Relaxed structures: Cd3ZnS3Se

One point defect at a time was put into Cd3ZnS3Se: S vacancy (site 2 of 3); Se-on-S antisite (site 2 of 3); S vacancy (site 3 of 3). The perfect cell has 32 atoms. Its lattice was held, and the atoms relaxed.

A neutral S vacancy (site 2 of 3) in Cd3ZnS3Se (P3m1), 32-atom cell, relaxed in PBE (VASP):
31
Lattice="7.2037 -4.159 0 -7.2037 -4.159 0 0 0 -13.6081" pbc="T T T"
Cd -1.09 -2.272 -13.133
S -1.134 -6.178 -11.152
S 2.315 -4.187 -11.152
S -4.733 -4.28 -11.069
Cd -2.094 -3.797 -10.519
Cd 0.733 -2.165 -10.519
Cd 1.273 -6.364 -10.215
Cd 4.468 -3.581 -10.062
S -2.386 -4.092 -7.856
S 1.134 -2.06 -7.856
S 1.192 -6.224 -7.65
S 4.763 -4.091 -7.626
Cd -4.786 -4.188 -6.878
Cd -1.222 -6.136 -6.773
Cd 2.323 -4.09 -6.773
Cd -1.201 -2.08 -6.8
Se -1.202 -6.267 -4.067
Se -4.771 -4.214 -4.138
Se 2.425 -4.173 -4.067
Se -1.181 -2.114 -4.113
Zn 1.229 -6.289 -3.33
Zn -2.381 -4.169 -3.25
Zn 1.198 -2.103 -3.25
Zn 4.843 -4.23 -3.228
S 1.236 -6.3 -0.967
S -2.348 -4.167 -0.876
S 1.18 -2.13 -0.876
S 4.922 -4.367 -0.836
Cd -1.195 -6.33 -0.141
Cd 2.477 -4.211 -0.141
Cd -4.774 -4.209 -0.024

A neutral Se-on-S antisite (site 2 of 3) in Cd3ZnS3Se (P3m1), 32-atom cell, relaxed in PBE (VASP):
{"group": "P3m1", "cell": {"a": 8.318, "c": 13.608}, "sites": [["Cd", "1a", 0, 0, 0.0129], ["Cd", "1a", 0, 0, 0.4983], ["Cd", "1c", "2/3", "1/3", 0.7513], ["Cd", "3d", 0.0003, 0.5001, 0.0048], ["Cd", "3d", 0.1708, 0.3416, 0.7487], ["Cd", "3d", 0.5006, 0.0013, 0.4966], ["S", "1c", "2/3", "1/3", 0.0687], ["S", "1c", "2/3", "1/3", 0.563], ["S", "3d", 0.1674, 0.3347, 0.561], ["S", "3d", 0.1679, 0.3359, 0.0711], ["S", "3d", 0.5003, 0.0006, 0.8165], ["Se", "1a", 0, 0, 0.3009], ["Se", "1a", 0, 0, 0.8179], ["Se", "3d", 0.5005, 0.001, 0.3003], ["Zn", "1c", "2/3", "1/3", 0.2419], ["Zn", "3d", 0.167, 0.3341, 0.244]]}

A neutral S vacancy (site 3 of 3) in Cd3ZnS3Se (P3m1), 32-atom cell, relaxed in PBE (VASP):
{"group": "P3m1", "cell": {"a": 8.318, "c": 13.608}, "sites": [["Cd", "1a", 0, 0, 0.7443], ["Cd", "1b", "1/3", "2/3", 0.0078], ["Cd", "1b", "1/3", "2/3", 0.4997], ["Cd", "3d", 0.2722, 0.1361, 0.0097], ["Cd", "3d", 0.3386, 0.1693, 0.4975], ["Cd", "3d", 0.501, 0.002, 0.7569], ["S", "1a", 0, 0, 0.5552], ["S", "1b", "1/3", "2/3", 0.817], ["S", "3d", 0.327, 0.1635, 0.8179], ["S", "3d", 0.5001, 0.0002, 0.5648], ["S", "3d", 0.504, 0.0079, 0.0621], ["Se", "1b", "1/3", "2/3", 0.3001], ["Se", "3d", 0.3382, 0.1691, 0.2968], ["Zn", "1a", 0, 0, 0.2767], ["Zn", "3d", 0.0086, 0.5043, 0.2322]]}
